Co4Ni5 (I4/mmm)

The starting structure is a calculated one from the Alexandria database (agm003268331).

Method
Structure relaxed by PBEsol in the program VASP. Also run on that structure: r2SCAN (VASP). Relaxed separately: the machine-learned potential SevenNet-0.

Computing times, on virtual CPUs of a shared AMD EPYC server
Method | k-points | One run
PBEsol (VASP) | 11×11×11 | not given
r2SCAN (VASP) | 11×11×11 | not given
SevenNet-0 | n/a | under 1 s on 1 CPU
PBEsol+DMFT (w2dynamics) | 12×12×12 | 12 min on 16 CPUs
One run is the wall time to compute the 9-atom cell from scratch, at fixed geometry with those k-points, plus any analysis of its bands, orbitals and charges, which differs between methods. DMFT's k-points and times are for primitive cells, which can have fewer atoms, and one run covers its bands and all the iterations of its loop.

The density of states is a broadened average over interpolated bands, and can be 20% or more from the value at the Fermi level itself. Bulk Co4Ni5 was computed with parallel spins. At its relaxed geometry under PBEsol, one antiparallel start ends about 100 meV per magnetic atom higher, and no other order was tried.

Structure
{"space_group": "I4/mmm (No. 139)", "abc_angstrom": [7.353, 7.353, 3.451], "angles": [90, 90, 90], "sites": [["Co", "8i", 0, 0.3369, 0], ["Ni", "2a", 0, 0, 0], ["Ni", "8h", 0.3324, 0.3324, 0]]}

Properties
Formation energy (eV/atom): PBEsol gives −0.006, SevenNet-0 gives 0.031
Spin moment per atom (μB): PBEsol gives 1.06, r2SCAN gives 1.20
Volume per atom (Å³): PBEsol gives 10.36, SevenNet-0 gives 10.89
Bulk modulus (GPa): SevenNet-0 gives 198
Density of states at E_F (states/eV per atom): PBEsol gives 1.00, r2SCAN gives 0.89

It has no band gap in PBEsol, and the states at the Fermi level are mainly Co d and Ni d. Dynamical mean-field theory (PBEsol+DMFT in w2dynamics; U = 7.3 eV and J = 0.88 eV on Co d; U = 8.5 eV and J = 0.93 eV on Ni d) describes the paramagnet at 600 K. Such results depend on U and J. The paramagnet is a Fermi liquid. It has a mass enhancement of 2.4 and unscreened d moments of up to 1.0 μB.

Stability
At 0 K, SevenNet-0 finds no imaginary vibration in a supercell of 72 atoms.